Trigonal K4MnZn3F12 from first principles

The starting structure is that of Cs4CaMg3F12 (R-3m), with Ca replaced by Mn, Mg replaced by Zn, and Cs replaced by K.

VASP relaxed the atoms and the lattice in PBE+U, with PBE PAW potentials (F, K_sv, Mn_pv, Zn), a 520 eV cutoff, Gaussian smearing of 0.05 eV, U = 3.9 eV on Mn d and 5×5×5 k-points along the computed cell's own vectors. r2SCAN was run once at that geometry, with no U, from the same starting spins. The spins are collinear and spin–orbit coupling is left out, so no moment has an orbital part. An atom's moment is the part within a sphere round it, so the atoms' moments needn't add up to the cell's. In a test, such moments on V to Ni lay typically 0.2 to 0.4 μB from measured ordered moments.

Computing times, on virtual CPUs of a shared Intel Xeon server
Method | k-points | Work | Runs | Total CPU time
PBE+U (VASP) | 5×5×5 | 1 cell of 20 atoms, relaxed | 2 | 71 min
r2SCAN (VASP) | 5×5×5 | 1 cell of 20 atoms, fixed geometry | 1 | 88 min
A total includes any relaxation, mostly from another method's geometry, and further runs for band edges, spin states, other properties or references, whose cells and meshes can differ.

The PBE+U formation energy is against the pure elements, each relaxed by the same method but with no U on Mn. It includes the fitted corrections of Wang et al. (2021) that the Materials Project uses: −0.462 eV for each F and −1.668 eV for each Mn. In a test on known compounds, such values lay typically 0.05 eV per atom from measured enthalpies, and over 0.18 in one case of ten. It doesn't show whether the crystal is stable against other compounds.

The crystal is trigonal, R-3m (No. 166, hexagonal axes), with a = 5.969 Å, c = 30.002 Å. These and the sites are of the conventional cell, and the computed one has 20 atoms.

Element | Site | Position | Spin moment in PBE+U (μB) | Spin moment in r2SCAN (μB)
F | 18h | 0.1665, 0.3331, 0.0414 | 0.02 | 0.03
F | 18h | 0.0254, 0.5127, 0.1231 | 0.00 | 0.00
K | 6c | 0, 0, 0.1302 | 0.00 | 0.00
K | 6c | 0, 0, 0.2807 | 0.00 | 0.00
Mn | 3a | 0, 0, 0 | 4.67 | 4.61
Zn | 3b | 0, 0, 1/2 | 0.00 | 0.00
Zn | 6c | 0, 0, 0.4087 | 0.01 | 0.01

Property | Method and value
Net spin moment of the 20-atom cell | PBE+U gives 5.00 μB, r2SCAN gives 4.99 μB
Formation energy | PBE+U gives −2.857 eV/atom
Volume | PBE+U gives 15.43 Å³ per atom

In PBE+U the state given has parallel spins, and a gap at the computed k-points. Its spins started with sizes of 5 μB on Mn. The crystal was relaxed from a start with parallel spins. No other order was tried, so the true one is left open. The relaxation kept the symmetry of the atoms and their starting spins. Any distortions of under 0.02 Å were then averaged out.